Trigonal HfNbSi2C4 from first principles

This crystal was derived from HfSiC2 (P63mc; itself made from SiC by substitution) by making a 1 + 1 superlattice of Hf and Nb (0001) planes (on the ordered crystal's own axes).

Method
We optimised the atoms and lattice with plane-wave PBEsol in VASP, keeping the symmetry. For comparison we relaxed it with the machine-learned potential PET-OMat-S.

Computing times, on virtual CPUs of a shared server
Method | k-points | One run
PBEsol (VASP) | 12×12×4 | 3.3 min on 1 CPU
TPSS (VASP) | 12×12×4 | 4.8 min on 2 CPUs
PET-OMat-S | n/a | under 1 s on 1 CPU
One run is the wall time to compute the 8-atom cell from scratch, at fixed geometry with those k-points, plus any analysis of its bands, orbitals and charges, which differs between methods.

The density of states is a broadened average over interpolated bands, and can be 20% or more from the value at the Fermi level itself. The formation energy's elemental references include diamond-cubic C.

Structure
The crystal is trigonal (P3m1). Its primitive cell in POSCAR format:
HfNbSi2C4
1.0
3.2664 0 0
-1.6332 2.8288 0
0 0 10.878
C Si Nb Hf
4 2 1 1
Direct
0.3333 0.6667 0.7594
0.6667 0.3333 0.2679
0 0 0.4903
0 0 0.9806
0.3333 0.6667 0.9356
0.6667 0.3333 0.4405
0 0 0.6881
0 0 0.1897

Stability
At 0 K, PET-OMat-S finds no imaginary vibration in a supercell of 32 atoms. In PBEsol it is unstable against its elements.

Properties
Formation energy (eV/atom): PBEsol gives 0.054, PET-OMat-S gives 0.050
Volume per atom (Å³): PBEsol gives 12.56, PET-OMat-S gives 12.92
Bulk modulus (GPa): PET-OMat-S gives 172
Density of states within 0.4 eV of E_F (states/eV per atom): PBEsol gives 0.30

It has no band gap in PBEsol.